Crystal record: HfZrPt12In2 (I4/mmm)

HfZrPt12In2 was derived from HfPd6In (P4/mmm) by replacing 50% of the Hf by Zr in an ordered pattern, then replacing Pd by Pt.

r2SCAN: meta-GGA DFT (our DFT code), gave the structure
HSE06: hybrid DFT (our DFT code), relaxed for itself
PBEsol: plane-wave DFT (our DFT code), relaxed for itself

Computing times, on virtual CPUs of a shared AMD EPYC server
Method | k-points | One run
r2SCAN (our DFT code) | 5×5×5 | 1.8 min on 1 CPU
r2SCAN (VASP) | 5×5×5 | not given
PBEsol (our DFT code) | 5×5×5 | 44 s on 1 CPU
r2SCAN (our DFT code, second run) | 5×5×5 | 61 s on 1 CPU
rMS-RPBEl (VASP) | 5×5×5 | not given
HSE06 (our DFT code) | 5×5×5 | 64 s on 12 CPUs
One run is the wall time to compute the 16-atom cell from scratch, at fixed geometry with those k-points, plus any analysis of its bands, orbitals and charges, which differs between methods.

HSE06 tends to make a metal's bands too wide and its moments too large, so a GGA is often nearer to measurement. The density of states is a broadened average over interpolated bands, and can be 20% or more from the value at the Fermi level itself.

data_HfZrPt12In2
_symmetry_space_group_name_H-M 'I4/mmm'
_symmetry_Int_Tables_number 139
_cell_length_a 5.688
_cell_length_b 5.688
_cell_length_c 15.996
_cell_angle_alpha 90
_cell_angle_beta 90
_cell_angle_gamma 90
loop_
_atom_site_label
_atom_site_fract_x
_atom_site_fract_y
_atom_site_fract_z
Pt1 0 0.5 0
Pt2 0 0.5 0.25
Pt3 0.2507 0.2507 0.1227
In1 0 0 0.2493
Zr1 0 0 0
Hf1 0 0 0.5

At 0 K, PBEsol finds no imaginary vibration at the zone centre.

Formation energy (eV/atom): r2SCAN gives −0.825, HSE06 gives −0.929, PBEsol gives −0.768
Volume per atom (Å³): r2SCAN gives 16.17, HSE06 gives 16.07, PBEsol gives 15.90
Bulk modulus (GPa): r2SCAN gives 229, PBEsol gives 238
Density of states within 0.4 eV of E_F (states/eV per atom): r2SCAN gives 0.47, HSE06 gives 0.39, PBEsol gives 0.48
Shear modulus (GPa): r2SCAN gives 85, PBEsol gives 91
Debye temperature from elasticity (K): r2SCAN gives 286, PBEsol gives 294

It has no band gap in r2SCAN, and the states at the Fermi level are mainly Pt d. It has none in HSE06 either.